Relaxed structures: BeCo2O3

Biaxial strain was applied to BeCo2O3 in the (001) plane. Positive strain is tensile. The atoms and the rest of the lattice relaxed, so that the only stress is the imposed one.

BeCo2O3 (Imm2), -1% biaxial strain in the (001) plane, spin-polarized, relaxed in PBE (VASP):
{"group": "Imm2", "cell": {"a": 2.908, "b": 9.001, "c": 4.423}, "sites": [["Be", "2a", 0, 0, 0.9986], ["Co", "4d", 0, 0.334, 0.0094], ["O", "2b", 0, 0.5, 0.2987], ["O", "4d", 0, 0.1472, 0.2169]]}

BeCo2O3 (Imm2), -2% biaxial strain in the (001) plane, spin-polarized, relaxed in PBE (VASP):
{"group": "Imm2", "cell": {"a": 2.878, "b": 8.91, "c": 4.484}, "sites": [["Be", "2a", 0, 0, 0.9998], ["Co", "4d", 0, 0.336, 0.0089], ["O", "2b", 0, 0.5, 0.3005], ["O", "4d", 0, 0.1481, 0.2159]]}

BeCo2O3 (Imm2), -3% biaxial strain in the (001) plane, spin-polarized, relaxed in PBE (VASP):
{"group": "Imm2", "cell": {"a": 2.849, "b": 8.819, "c": 4.547}, "sites": [["Be", "2a", 0, 0, 0.0014], ["Co", "4d", 0, 0.3385, 0.0082], ["O", "2b", 0, 0.5, 0.3026], ["O", "4d", 0, 0.1493, 0.2148]]}

BeCo2O3 (Imm2), -3% biaxial strain in the (001) plane, other dimensions held, spin-polarized, relaxed in PBE (VASP):
{"group": "Imm2", "cell": {"a": 2.849, "b": 8.819, "c": 4.363}, "sites": [["Be", "2a", 0, 0, 0.0048], ["Co", "4d", 0, 0.3329, 0.9891], ["O", "2b", 0, 0.5, 0.7014], ["O", "4d", 0, 0.146, 0.7828]]}
